Monoclinic Ag3Zn2F8 from first principles

The starting structure is a calculated one from the Alexandria database (agm005599022).

Structure relaxed by PBEsol in our DFT code. Also run on that structure: the hybrid HSE06 (our DFT code) and the hybrid HSE12s (our DFT code). Relaxed separately: the machine-learned potential PET-MAD-S 1.6.

Computing times, on virtual CPUs of a shared AMD EPYC server
Method | k-points | One run
PBEsol (our DFT code) | 6×6×6 | 66 s on 1 CPU
r2SCAN (VASP) | 6×6×6 | not given
HSE06 (our DFT code) | 6×6×6 | 86 s on 8 CPUs
HSE12s (our DFT code) | 6×6×6 | 2.5 min on 8 CPUs
PET-MAD-S 1.6 | n/a | under 1 s on 1 CPU
One run is the wall time to compute the 13-atom cell from scratch, at fixed geometry with those k-points, plus any analysis of its bands, orbitals and charges, which differs between methods.

HSE06 tends to make a metal's bands too wide and its moments too large, so a GGA is often nearer to measurement. HSE12s tends to make a metal's bands too wide and its moments too large, so a GGA is often nearer to measurement. HSE12s is a refit of the screened hybrid HSE06, with more exact exchange of half the range. The density of states is a broadened average over interpolated bands, and can be 20% or more from the value at the Fermi level itself.

{"space_group": "C2/m (No. 12)", "abc_angstrom": [12.015, 6.37, 5.256], "angles": [90, 111.53, 90], "sites": [["F", "4i", 0.1493, 0, 0.6055], ["F", "4i", 0.3784, 0, 0.3828], ["F", "8j", 0.1531, 0.2315, 0.0584], ["Zn", "4i", 0.7349, 0, 0.0057], ["Ag", "2a", 0, 0, 0], ["Ag", "4h", 0, 0.2309, 0.5]]}

Formation energy (eV/atom): PBEsol gives −1.509, PET-MAD-S 1.6 gives −1.785
Volume per atom (Å³): PBEsol gives 14.39, PET-MAD-S 1.6 gives 14.42
Bulk modulus (GPa): PBEsol gives 28, PET-MAD-S 1.6 gives 33
Density of states within 0.4 eV of E_F (states/eV per atom): PBEsol gives 0.43, HSE06 gives 0.30, HSE12s gives 0.30
Shear modulus (GPa): PBEsol gives 8, PET-MAD-S 1.6 gives 11
Debye temperature from elasticity (K): PBEsol gives 172, PET-MAD-S 1.6 gives 198

It has no band gap in PBEsol, and the states at the Fermi level are mainly Ag d and F p. It has none in HSE06 or HSE12s either. r2SCAN in our DFT code has no result, as its relaxation didn't settle in 14 steps.

At 0 K, PBEsol finds no imaginary vibration at the zone centre, though PET-MAD-S 1.6 finds it unstable, with imaginary vibration at the zone centre (down to 51i cm⁻¹).